Tetragonal CsRbGe2I6 from first principles

CsRbGe2I6 was modelled from CsRbPb2Cl6 (P4/mmm; itself made from CsPbCl3 by substitution) by replacing Cl by I, then replacing Pb by Ge.

How was it computed?
Structure relaxed by PBEsol in the program GPAW. Also run on that structure: the hybrid HSE06@PBE (GPAW). Relaxed separately: the machine-learned potential PET-OMat-S+D3(BJ).

Computing times, on virtual CPUs of a shared server
Method | k-points | One run
PBEsol (GPAW) | 4×4×2 | 2 min on 2 CPUs
HSE06@PBE (GPAW) | 3×3×1 | 55 s on 2 CPUs
PET-OMat-S+D3(BJ) | n/a | under 1 s on 1 CPU
One run is the wall time to compute the 10-atom cell from scratch, at fixed geometry with those k-points, plus any analysis of its bands, orbitals and charges, which differs between methods.

A machine-learned potential finds that this structure, once disturbed, distorts and gains at least 30 meV per atom. Spin-orbit coupling is left out of the properties listed below, though the crystal holds I. The formation energy's elemental references include the I2 molecule.

Where are the atoms?
The crystal is tetragonal (P4/mmm). Its primitive cell in extended XYZ format, in Å:
10
Lattice="5.8618 0 0 0 5.8618 0 0 0 11.7222" pbc="T T T"
I 0 2.931 2.895
I 2.931 0 2.895
I 2.931 2.931 0
I 0 2.931 8.827
I 2.931 0 8.827
I 2.931 2.931 5.861
Rb 0 0 0
Cs 0 0 5.861
Ge 2.931 2.931 2.927
Ge 2.931 2.931 8.795

Ge has 6 I at 2.93 Å.

What is known of its stability?
At 0 K, PBEsol finds a vibration that is very soft or unstable.

What does the calculation predict?
Method | Band gap (eV) | Formation energy (eV/atom) | Volume per atom (Å³)
PBEsol | 0.31 | −0.997 | 40.28
HSE06@PBE | 0.69 | n/a | n/a
PET-OMat-S+D3(BJ) | n/a | −1.088 | 41.08

In PBEsol the gap is direct; the valence edge is mainly I p and Ge s; the conduction edge is mainly Ge p.